Relaxed structures: InGaAl2P4

Films of InGaAl2P4 with (010) faces were cut to different thicknesses. Each has the bulk's composition, and bare surfaces. Indices refer to the conventional cell of the ordered crystal (Cm). The in-plane lattice was held at the bulk's, and all atoms relaxed.

InGaAl2P4 (Cm), relaxed in PBEsol (VASP):
{"group": "Cm", "cell": {"a": 13.048, "b": 3.933, "c": 6.808, "beta": 100.01}, "sites": [["Al", "2a", 0.0022, 0, 0.0044], ["Al", "2a", 0.25, 0.5, 0.2503], ["Ga", "2a", 0.4975, 0, 0.4944], ["In", "2a", 0.2507, 0, 0.7511], ["P", "2a", 0.1804, 0.5, 0.5446], ["P", "2a", 0.1862, 0, 0.0785], ["P", "2a", 0.435, 0.5, 0.3114], ["P", "2a", 0.448, 0, 0.8154]]}

The (010) surface of InGaAl2P4 (Cm), 3.9 Å film, relaxed in PBEsol (VASP):
16
Lattice="6.8076 0 0 -2.2682 12.8489 0 0 0 14.9666" pbc="T T F"
P 1.331 0.761 6.24
P 5.744 4.227 6.192
P 1.401 10.595 6.283
P 3.6 7.418 6.483
Ga 1 12.715 7.147
In 0.931 3.059 7.158
Al 5.475 6.267 7.273
Al 3.214 9.565 7.319
Al 4.348 3.141 7.648
Al 4.341 12.692 7.693
Ga 2.134 6.291 7.819
In -0.203 9.483 7.809
P 4.734 0.994 8.483
P 2.535 4.171 8.684
P 0.197 7.185 8.726
P 4.61 10.651 8.775

The (010) surface of InGaAl2P4 (Cm), 5.9 Å film, relaxed in PBEsol (VASP):
24
Lattice="6.8076 0 0 -2.2682 12.8489 0 0 0 16.9332" pbc="T T F"
P 1.239 10.512 6.201
P 1.18 0.636 6.335
P 5.508 4.047 6.303
P 3.385 7.272 6.351
In 0.965 3.094 6.777
Al 5.429 6.292 6.899
Al 3.242 9.539 6.866
Ga 1.031 12.715 6.898
Al 0.195 0.118 8.467
P 4.726 0.942 8.467
Al 4.708 3.366 8.467
P 2.498 4.208 8.467
Ga 2.481 6.582 8.467
P 0.151 7.206 8.467
In 0.22 9.758 8.467
P 4.613 10.58 8.467
Al 5.429 6.292 10.034
Ga 1.031 12.715 10.035
Al 3.242 9.539 10.067
In 0.965 3.094 10.157
P 1.18 0.636 10.598
P 5.508 4.047 10.63
P 3.385 7.272 10.582
P 1.239 10.512 10.732

The (010) surface of InGaAl2P4 (Cm), 7.9 Å film, relaxed in PBEsol (VASP):
32
Lattice="6.8076 0 0 -2.2682 12.8489 0 0 0 18.8997" pbc="T T F"
P 5.519 4.054 6.244
P 1.248 10.517 6.159
P 1.163 0.627 6.338
P 3.401 7.275 6.393
In 0.912 3.061 6.895
Al 5.401 6.243 7.02
Al 3.178 9.516 6.998
Ga 0.981 12.674 6.981
Al 4.641 3.3 8.3
In 0.109 9.708 8.291
Al 0.101 0.062 8.372
Ga 2.417 6.529 8.404
P 4.66 0.911 8.49
P 2.463 4.168 8.506
P 0.121 7.178 8.524
P 4.539 10.544 8.582
P 5.673 4.12 10.318
P 1.255 0.753 10.376
P 3.526 7.336 10.41
P 1.328 10.592 10.393
Ga 3.551 0.105 10.496
Al -1.033 6.486 10.527
In 1.243 3.284 10.609
Al 3.507 9.725 10.6
Al 4.312 3.092 11.902
Ga 2.115 6.249 11.919
Al 4.267 12.667 11.88
In -0.222 9.486 12.005
P 4.535 0.851 12.507
P 0.029 7.051 12.562
P 2.382 4.092 12.74
P 4.384 10.478 12.656

The (010) surface of InGaAl2P4 (Cm), 9.8 Å film, relaxed in PBEsol (VASP):
40
Lattice="6.8076 0 0 -2.2682 12.8489 0 0 0 20.8663" pbc="T T F"
P 1.214 10.507 6.164
P 5.47 4.018 6.296
P 1.145 0.599 6.365
P 3.359 7.253 6.391
In 0.884 3.036 6.848
Al 3.158 9.503 6.943
Al 5.362 6.227 6.999
Ga 0.972 12.663 6.987
In 0.114 9.701 8.331
Al 0.105 0.055 8.426
Al 4.63 3.294 8.389
P 2.452 4.172 8.415
Ga 2.393 6.526 8.428
P 4.665 0.903 8.495
P 0.098 7.167 8.485
P 4.543 10.539 8.491
Ga 3.532 0.076 10.433
P 1.23 0.726 10.433
In 1.215 3.276 10.433
P 5.608 4.081 10.433
Al -1.094 6.464 10.433
P 3.457 7.302 10.433
Al 3.491 9.691 10.433
P 1.296 10.554 10.433
Al 0.105 0.055 12.44
P 4.665 0.903 12.371
Ga 2.393 6.526 12.438
P 0.098 7.167 12.381
P 4.543 10.539 12.375
Al 4.63 3.294 12.477
P 2.452 4.172 12.451
In 0.114 9.701 12.535
Al 5.362 6.227 13.868
Al 3.158 9.503 13.923
Ga 0.972 12.663 13.88
In 0.884 3.036 14.018
P 1.145 0.599 14.501
P 3.359 7.253 14.475
P 5.47 4.018 14.57
P 1.214 10.507 14.702
